Relaxed structures: W2B

In W2B, one W atom in 16 was replaced by Ti or Mn. All runs used one cell of 24 atoms, in which the atoms and the lattice relaxed.

Ti substituting for W in W2B (I4/mcm), 1 in 16, relaxed in PBEsol (VASP):
{"group": "Imm2", "cell": {"a": 7.845, "b": 9.491, "c": 7.824}, "sites": [["B", "8e", 0.2499, 0.1257, 0.7504], ["B", "8e", 0.25, 0.3746, 0.7497], ["Ti", "2b", 0, 0.5, 0.6692], ["W", "2a", 0, 0, 0.3304], ["W", "2a", 0, 0, 0.6704], ["W", "2b", 0, 0.5, 0.3283], ["W", "4c", 0.1694, 0, 0.9996], ["W", "4c", 0.1702, 0.5, 0.9986], ["W", "4d", 0, 0.2502, 0.1705], ["W", "4d", 0, 0.2513, 0.8294], ["W", "8e", 0.1699, 0.2508, 0.5013]]}

Mn substituting for W in W2B (I4/mcm), 1 in 16, spin-polarized, relaxed in PBEsol (VASP):
{"group": "Imm2", "cell": {"a": 7.822, "b": 9.435, "c": 7.796}, "sites": [["B", "8e", 0.2459, 0.3821, 0.7486], ["B", "8e", 0.2499, 0.3753, 0.25], ["Mn", "2b", 0, 0.5, 0.6729], ["W", "2a", 0, 0, 0.33], ["W", "2a", 0, 0, 0.6706], ["W", "2b", 0, 0.5, 0.339], ["W", "4c", 0.1685, 0.5, 0.0009], ["W", "4c", 0.1692, 0, 0.9985], ["W", "4d", 0, 0.2508, 0.1701], ["W", "4d", 0, 0.2544, 0.8269], ["W", "8e", 0.1692, 0.2512, 0.5001]]}
